Relaxed structures: SnGeN2

Biaxial strain was applied to SnGeN2 in the (001) plane. Positive strain is tensile. Indices refer to the conventional cell of the ordered crystal (Ima2). The atoms and the rest of the lattice relaxed, so that the only stress is the imposed one.

SnGeN2 (Ima2), relaxed in vdW-DF-C09 (SIESTA):
{"group": "Ima2", "cell": {"a": 5.668, "b": 7.785, "c": 5.149}, "sites": [["Ge", "4b", 0.25, 0.1315, 0.2503], ["N", "4a", 0, 0, 0.4069], ["N", "4b", 0.25, 0.1431, 0.8901], ["Sn", "4b", 0.25, 0.6248, 0.2027]]}

SnGeN2 (Ima2), -0.75% biaxial strain in the (001) plane, relaxed in r2SCAN (VASP):
{"group": "Ima2", "cell": {"a": 5.621, "b": 7.678, "c": 5.109}, "sites": [["Ge", "4b", 0.25, 0.1318, 0.2523], ["N", "4a", 0, 0, 0.4054], ["N", "4b", 0.25, 0.1441, 0.8948], ["Sn", "4b", 0.25, 0.6201, 0.1975]]}

SnGeN2 (Ima2), -0.75% biaxial strain in the (001) plane, relaxed in PBEsol (VASP):
{"group": "Ima2", "cell": {"a": 5.585, "b": 7.635, "c": 5.106}, "sites": [["Ge", "4b", 0.25, 0.1315, 0.2514], ["N", "4a", 0, 0, 0.4059], ["N", "4b", 0.25, 0.1428, 0.8932], ["Sn", "4b", 0.25, 0.6229, 0.1995]]}

SnGeN2 (Ima2), -0.75% biaxial strain in the (001) plane, relaxed in vdW-DF-C09 (SIESTA):
{"group": "Ima2", "cell": {"a": 5.625, "b": 7.727, "c": 5.166}, "sites": [["Ge", "4b", 0.25, 0.1315, 0.2498], ["N", "4a", 0, 0, 0.4074], ["N", "4b", 0.25, 0.142, 0.8906], ["Sn", "4b", 0.25, 0.6264, 0.2022]]}

SnGeN2 (Ima2), -1.5% biaxial strain in the (001) plane, relaxed in r2SCAN (VASP):
{"group": "Ima2", "cell": {"a": 5.578, "b": 7.62, "c": 5.125}, "sites": [["Ge", "4b", 0.25, 0.6317, 0.2519], ["N", "4a", 0, 0, 0.906], ["N", "4b", 0.25, 0.643, 0.8951], ["Sn", "4b", 0.25, 0.1218, 0.197]]}

SnGeN2 (Ima2), -1.5% biaxial strain in the (001) plane, relaxed in PBEsol (VASP):
{"group": "Ima2", "cell": {"a": 5.543, "b": 7.577, "c": 5.124}, "sites": [["Ge", "4b", 0.25, 0.1315, 0.2509], ["N", "4a", 0, 0, 0.4066], ["N", "4b", 0.25, 0.1417, 0.8936], ["Sn", "4b", 0.25, 0.6245, 0.1989]]}

SnGeN2 (Ima2), -1.5% biaxial strain in the (001) plane, relaxed in vdW-DF-C09 (SIESTA):
{"group": "Ima2", "cell": {"a": 5.582, "b": 7.668, "c": 5.183}, "sites": [["Ge", "4b", 0.25, 0.1315, 0.2493], ["N", "4a", 0, 0, 0.408], ["N", "4b", 0.25, 0.1409, 0.8911], ["Sn", "4b", 0.25, 0.6281, 0.2017]]}

SnGeN2 (Ima2), -2.25% biaxial strain in the (001) plane, relaxed in r2SCAN (VASP):
{"group": "Ima2", "cell": {"a": 5.536, "b": 7.562, "c": 5.142}, "sites": [["Ge", "4b", 0.25, 0.1317, 0.2513], ["N", "4a", 0, 0, 0.4066], ["N", "4b", 0.25, 0.1418, 0.8955], ["Sn", "4b", 0.25, 0.6234, 0.1965]]}

SnGeN2 (Ima2), -2.25% biaxial strain in the (001) plane, relaxed in PBEsol (VASP):
{"group": "Ima2", "cell": {"a": 5.5, "b": 7.519, "c": 5.142}, "sites": [["Ge", "4b", 0.25, 0.6316, 0.2496], ["N", "4a", 0, 0, 0.5928], ["N", "4b", 0.25, 0.6405, 0.606], ["Sn", "4b", 0.25, 0.1262, 0.3016]]}

SnGeN2 (Ima2), -2.25% biaxial strain in the (001) plane, relaxed in vdW-DF-C09 (SIESTA):
{"group": "Ima2", "cell": {"a": 5.54, "b": 7.61, "c": 5.2}, "sites": [["Ge", "4b", 0.25, 0.1313, 0.2487], ["N", "4a", 0, 0, 0.4086], ["N", "4b", 0.25, 0.1398, 0.8914], ["Sn", "4b", 0.25, 0.6296, 0.2013]]}

SnGeN2 (Ima2), -2.25% biaxial strain in the (001) plane, other dimensions held, relaxed in r2SCAN (VASP):
{"group": "Ima2", "cell": {"a": 5.536, "b": 7.562, "c": 5.092}, "sites": [["Ge", "4b", 0.25, 0.6315, 0.2514], ["N", "4a", 0, 0, 0.9071], ["N", "4b", 0.25, 0.6417, 0.8936], ["Sn", "4b", 0.25, 0.124, 0.1979]]}

SnGeN2 (Ima2), -2.25% biaxial strain in the (001) plane, other dimensions held, relaxed in PBEsol (VASP):
{"group": "Ima2", "cell": {"a": 5.5, "b": 7.519, "c": 5.089}, "sites": [["Ge", "4b", 0.25, 0.1313, 0.2504], ["N", "4a", 0, 0, 0.4078], ["N", "4b", 0.25, 0.1404, 0.892], ["Sn", "4b", 0.25, 0.6268, 0.1998]]}

SnGeN2 (Ima2), -2.25% biaxial strain in the (001) plane, other dimensions held, relaxed in vdW-DF-C09 (SIESTA):
{"group": "Ima2", "cell": {"a": 5.54, "b": 7.61, "c": 5.149}, "sites": [["Ge", "4b", 0.25, 0.1311, 0.2488], ["N", "4a", 0, 0, 0.409], ["N", "4b", 0.25, 0.1398, 0.8896], ["Sn", "4b", 0.25, 0.63, 0.2026]]}
